Relaxed structures: Ti2Pd

In Ti2Pd, one Ti atom in 18 was replaced by Al, As or Re. All runs used one cell of 27 atoms, in which the atoms and the lattice relaxed.

Ti2Pd (I4/mmm), relaxed in HSEsol:
{"group": "I4/mmm", "cell": {"a": 3.052, "c": 9.94}, "sites": [["Pd", "2a", 0, 0, 0], ["Ti", "4e", 0, 0, 0.3353]]}

Al substituting for Ti in Ti2Pd (I4/mmm), 1 in 18, relaxed in r2SCAN:
{"group": "I4mm", "cell": {"a": 9.246, "c": 10.01}, "sites": [["Al", "2a", 0, 0, 0.6808], ["Pd", "2a", 0, 0, 0.3214], ["Pd", "8c", 0.1692, 0.1692, 0.8362], ["Pd", "8d", 0, 0.3329, 0.3311], ["Ti", "2a", 0, 0, 0.9926], ["Ti", "8c", 0.1628, 0.1628, 0.4999], ["Ti", "8c", 0.1665, 0.1665, 0.1659], ["Ti", "8d", 0, 0.3313, 0.6708], ["Ti", "8d", 0, 0.3352, 0.9973]]}

Al substituting for Ti in Ti2Pd (I4/mmm), 1 in 18, relaxed in PBEsol:
{"group": "I4mm", "cell": {"a": 9.211, "c": 9.849}, "sites": [["Al", "2a", 0, 0, 0.6803], ["Pd", "2a", 0, 0, 0.3221], ["Pd", "8c", 0.1692, 0.1692, 0.8363], ["Pd", "8d", 0, 0.3329, 0.3312], ["Ti", "2a", 0, 0, 0.9933], ["Ti", "8c", 0.1632, 0.1632, 0.4998], ["Ti", "8c", 0.1667, 0.1667, 0.1659], ["Ti", "8d", 0, 0.3313, 0.6703], ["Ti", "8d", 0, 0.3351, 0.9976]]}

Al substituting for Ti in Ti2Pd (I4/mmm), 1 in 18, relaxed in r2SCAN+SOC:
{"group": "I4mm", "cell": {"a": 9.248, "c": 10.002}, "sites": [["Al", "2a", 0, 0, 0.6807], ["Pd", "2a", 0, 0, 0.3215], ["Pd", "8c", 0.1691, 0.1691, 0.8362], ["Pd", "8d", 0, 0.333, 0.3311], ["Ti", "2a", 0, 0, 0.9928], ["Ti", "8c", 0.1628, 0.1628, 0.4999], ["Ti", "8c", 0.1665, 0.1665, 0.1659], ["Ti", "8d", 0, 0.3312, 0.6707], ["Ti", "8d", 0, 0.3352, 0.9973]]}

Al substituting for Ti in Ti2Pd (I4/mmm), 1 in 18, relaxed in HSEsol:
{"group": "I4mm", "cell": {"a": 9.079, "c": 10.07}, "sites": [["Al", "2a", 0, 0, 0.6818], ["Pd", "2a", 0, 0, 0.3203], ["Pd", "8c", 0.1699, 0.1699, 0.837], ["Pd", "8d", 0, 0.3324, 0.3306], ["Ti", "2a", 0, 0, 0.9934], ["Ti", "8c", 0.1624, 0.1624, 0.5009], ["Ti", "8c", 0.1664, 0.1664, 0.1647], ["Ti", "8d", 0, 0.3317, 0.6703], ["Ti", "8d", 0, 0.3353, 0.9975]]}

Al substituting for Ti in Ti2Pd (I4/mmm), 1 in 18, relaxed in HSE06:
{"group": "I4mm", "cell": {"a": 9.128, "c": 10.237}, "sites": [["Al", "2a", 0, 0, 0.6819], ["Pd", "2a", 0, 0, 0.3197], ["Pd", "8c", 0.1698, 0.1698, 0.8371], ["Pd", "8d", 0, 0.3322, 0.3306], ["Ti", "2a", 0, 0, 0.9933], ["Ti", "8c", 0.1622, 0.1622, 0.5014], ["Ti", "8c", 0.1663, 0.1663, 0.1644], ["Ti", "8d", 0, 0.3319, 0.6704], ["Ti", "8d", 0, 0.3354, 0.9976]]}

As substituting for Ti in Ti2Pd (I4/mmm), 1 in 18, relaxed in r2SCAN:
{"group": "I4mm", "cell": {"a": 9.226, "c": 10.069}, "sites": [["As", "2a", 0, 0, 0.6608], ["Pd", "2a", 0, 0, 0.3186], ["Pd", "8c", 0.1731, 0.1731, 0.841], ["Pd", "8d", 0, 0.3331, 0.3295], ["Ti", "2a", 0, 0, 0.9877], ["Ti", "8c", 0.1639, 0.1639, 0.4992], ["Ti", "8c", 0.1657, 0.1657, 0.1641], ["Ti", "8d", 0, 0.3296, 0.6746], ["Ti", "8d", 0, 0.338, 0.9998]]}

As substituting for Ti in Ti2Pd (I4/mmm), 1 in 18, relaxed in PBEsol:
{"group": "I4mm", "cell": {"a": 9.203, "c": 9.861}, "sites": [["As", "2a", 0, 0, 0.6656], ["Pd", "2a", 0, 0, 0.3193], ["Pd", "8c", 0.1743, 0.1743, 0.8394], ["Pd", "8d", 0, 0.3312, 0.3305], ["Ti", "2a", 0, 0, 0.9855], ["Ti", "8c", 0.1633, 0.1633, 0.5009], ["Ti", "8c", 0.1655, 0.1655, 0.1631], ["Ti", "8d", 0, 0.3306, 0.6742], ["Ti", "8d", 0, 0.3378, 0.9993]]}

As substituting for Ti in Ti2Pd (I4/mmm), 1 in 18, relaxed in r2SCAN+SOC:
{"group": "I4mm", "cell": {"a": 9.227, "c": 10.061}, "sites": [["As", "2a", 0, 0, 0.6607], ["Pd", "2a", 0, 0, 0.3186], ["Pd", "8c", 0.1731, 0.1731, 0.841], ["Pd", "8d", 0, 0.3331, 0.3296], ["Ti", "2a", 0, 0, 0.9879], ["Ti", "8c", 0.1639, 0.1639, 0.4992], ["Ti", "8c", 0.1657, 0.1657, 0.1641], ["Ti", "8d", 0, 0.3297, 0.6745], ["Ti", "8d", 0, 0.3379, 0.9998]]}

As substituting for Ti in Ti2Pd (I4/mmm), 1 in 18, relaxed in HSEsol:
{"group": "I4mm", "cell": {"a": 9.038, "c": 10.16}, "sites": [["As", "2a", 0, 0, 0.6634], ["Pd", "2a", 0, 0, 0.3184], ["Pd", "8c", 0.1715, 0.1715, 0.8411], ["Pd", "8d", 0, 0.3332, 0.3279], ["Ti", "2a", 0, 0, 0.9908], ["Ti", "8c", 0.1632, 0.1632, 0.5002], ["Ti", "8c", 0.1657, 0.1657, 0.1636], ["Ti", "8d", 0, 0.3299, 0.6741], ["Ti", "8d", 0, 0.3382, 0]]}

Re substituting for Ti in Ti2Pd (I4/mmm), 1 in 18, relaxed in r2SCAN:
{"group": "I4mm", "cell": {"a": 9.272, "c": 9.968}, "sites": [["Pd", "2a", 0, 0, 0.3324], ["Pd", "8c", 0.1618, 0.1618, 0.8334], ["Pd", "8d", 0, 0.3359, 0.3343], ["Re", "2a", 0, 0, 0.6383], ["Ti", "2a", 0, 0, 0.0019], ["Ti", "8c", 0.167, 0.167, 0.1729], ["Ti", "8c", 0.1681, 0.1681, 0.4961], ["Ti", "8d", 0, 0.3322, 0.9997], ["Ti", "8d", 0, 0.333, 0.6705]]}

Re substituting for Ti in Ti2Pd (I4/mmm), 1 in 18, relaxed in PBEsol:
{"group": "I4mm", "cell": {"a": 9.254, "c": 9.775}, "sites": [["Pd", "2a", 0, 0, 0.3327], ["Pd", "8c", 0.1621, 0.1621, 0.8328], ["Pd", "8d", 0, 0.3359, 0.3343], ["Re", "2a", 0, 0, 0.6401], ["Ti", "2a", 0, 0, 0.0009], ["Ti", "8c", 0.1668, 0.1668, 0.1724], ["Ti", "8c", 0.168, 0.168, 0.4972], ["Ti", "8d", 0, 0.3322, 0.9995], ["Ti", "8d", 0, 0.3336, 0.6703]]}

Re substituting for Ti in Ti2Pd (I4/mmm), 1 in 18, relaxed in r2SCAN+SOC:
{"group": "I4mm", "cell": {"a": 9.275, "c": 9.962}, "sites": [["Pd", "2a", 0, 0, 0.3325], ["Pd", "8c", 0.1619, 0.1619, 0.8334], ["Pd", "8d", 0, 0.336, 0.3342], ["Re", "2a", 0, 0, 0.639], ["Ti", "2a", 0, 0, 0.0016], ["Ti", "8c", 0.1669, 0.1669, 0.1728], ["Ti", "8c", 0.1681, 0.1681, 0.4962], ["Ti", "8d", 0, 0.3322, 0.9997], ["Ti", "8d", 0, 0.333, 0.6705]]}

Re substituting for Ti in Ti2Pd (I4/mmm), 1 in 18, relaxed in HSEsol:
{"group": "I4mm", "cell": {"a": 9.028, "c": 10.212}, "sites": [["Pd", "2a", 0, 0, 0.3335], ["Pd", "8c", 0.1596, 0.1596, 0.8355], ["Pd", "8d", 0, 0.3369, 0.3331], ["Re", "2a", 0, 0, 0.6349], ["Ti", "2a", 0, 0, 0.0097], ["Ti", "8c", 0.1686, 0.1686, 0.1743], ["Ti", "8c", 0.1701, 0.1701, 0.4918], ["Ti", "8d", 0, 0.3302, 0.6685], ["Ti", "8d", 0, 0.3319, 0.0022]]}

Re substituting for Ti in Ti2Pd (I4/mmm), 1 in 18, relaxed in HSE06:
{"group": "I4mm", "cell": {"a": 9.076, "c": 10.379}, "sites": [["Pd", "2a", 0, 0, 0.3339], ["Pd", "8c", 0.1597, 0.1597, 0.8346], ["Pd", "8d", 0, 0.3368, 0.3334], ["Re", "2a", 0, 0, 0.6336], ["Ti", "2a", 0, 0, 0.01], ["Ti", "8c", 0.1685, 0.1685, 0.1748], ["Ti", "8c", 0.1703, 0.1703, 0.492], ["Ti", "8d", 0, 0.3303, 0.6684], ["Ti", "8d", 0, 0.3316, 0.0024]]}
